Sc4Ir2CuAgAl8 (Cm)

This crystal was modelled from Sc2IrCuAl4 (Amm2) by replacing 50% of the Cu by Ag in an ordered pattern.

How was it computed?
r2SCAN: meta-GGA DFT (VASP), gave the structure
PBEsol: plane-wave DFT (VASP), relaxed for itself
SevenNet-l3i5: machine-learned potential, relaxed for itself

Computing times, on virtual CPUs of a shared Intel Xeon server
Method | k-points | One run
r2SCAN (VASP) | 7×7×7 | not given
r2SCAN (GPAW) | 7×7×7 | 55 min on 8 CPUs
PBEsol (VASP) | 7×7×7 | not given
rMS-RPBEl (VASP) | 7×7×7 | not given
SevenNet-l3i5 | n/a | under 1 s on 1 CPU
One run is the wall time to compute the 16-atom cell from scratch, at fixed geometry with those k-points, plus any analysis of its bands, orbitals and charges, which differs between methods.

The density of states is a broadened average over interpolated bands, and can be 20% or more from the value at the Fermi level itself.

Where are the atoms?
{"space_group": "Cm (No. 8)", "abc_angstrom": [8.288, 13.548, 5.295], "angles": [90, 112.94, 90], "sites": [["Al", "4b", 0.3975, 0.3462, 0.5823], ["Al", "4b", 0.3892, 0.1501, 0.5628], ["Al", "4b", 0.0446, 0.1, 0.1341], ["Al", "4b", 0.0209, 0.4006, 0.1279], ["Sc", "4b", 0.2493, 0.2554, 0.9982], ["Sc", "2a", 0.1813, 0, 0.7109], ["Sc", "2a", 0.6693, 0, 0.6973], ["Ag", "2a", 0.8178, 0, 0.2683], ["Cu", "2a", 0.3172, 0, 0.2705], ["Ir", "4b", 0.1091, 0.2515, 0.4349]]}

What does the calculation predict?
Property | r2SCAN | PBEsol | SevenNet-l3i5
Formation energy (eV/atom) | −0.703 | −0.645 | −0.671
Volume per atom (Å³) | 17.11 | 16.88 | 17.25
Bulk modulus (GPa) | n/a | n/a | 104
Density of states within 0.4 eV of E_F (states/eV per atom) | 0.41 | 0.45 | n/a

It has no band gap in r2SCAN.

What is known of its stability?
At 0 K, SevenNet-l3i5 finds no imaginary vibration in a supercell of 32 atoms.